Crystal record: TaTiWMo (Pmmn)

TaTiWMo was built from Ta2WMo (Immm; itself made from W by substitution) by making a 1 + 1 superlattice of Ta and Ti (001) planes (on the ordered crystal's own axes).

How was it computed?
We optimised the atoms and lattice with plane-wave r2SCAN in VASP, keeping the symmetry. For comparison we relaxed it with PBEsol (GPAW), the machine-learned potential PET-OMAD-S and AM05 (VASP).

Computing times, on virtual CPUs of a shared server
Method | k-points | One run
r2SCAN (VASP) | 12×8×4 | not given
r2SCAN (GPAW) | 12×8×4 | 7.2 min on 8 CPUs
PBEsol (GPAW) | 12×8×4 | 3.6 min on 6 CPUs
AM05 (VASP) | 12×8×4 | not given
rSCAN (VASP) | 12×8×4 | not given
PET-OMAD-S | n/a | under 1 s on 1 CPU
One run is the wall time to compute the 8-atom cell from scratch, at fixed geometry with those k-points, plus any analysis of its bands, orbitals and charges, which differs between methods.

The density of states is a broadened average over interpolated bands, and can be 20% or more from the value at the Fermi level itself.

Where are the atoms?
{"space_group": "Pmmn (No. 59, origin choice 1)", "abc_angstrom": [3.209, 4.579, 8.923], "angles": [90, 90, 90], "sites": [["Mo", "2a", 0, 0, 0.7469], ["Ti", "2b", 0, 0.5, 0.4915], ["Ta", "2b", 0, 0.5, 0.0041], ["W", "2a", 0, 0, 0.2545]]}

What is known of its stability?
At 0 K, PET-OMAD-S finds no imaginary vibration in a supercell of 64 atoms.

What does the calculation predict?
Formation energy (eV/atom): r2SCAN gives −0.048, PBEsol gives −0.058, PET-OMAD-S gives −0.058, AM05 gives −0.049
Volume per atom (Å³): r2SCAN gives 16.39, PBEsol gives 16.01, PET-OMAD-S gives 15.98, AM05 gives 15.89
Bulk modulus (GPa): PET-OMAD-S gives 201
Density of states within 0.4 eV of E_F (states/eV per atom): r2SCAN gives 0.94, PBEsol gives 0.98, AM05 gives 0.97

It has no band gap in r2SCAN.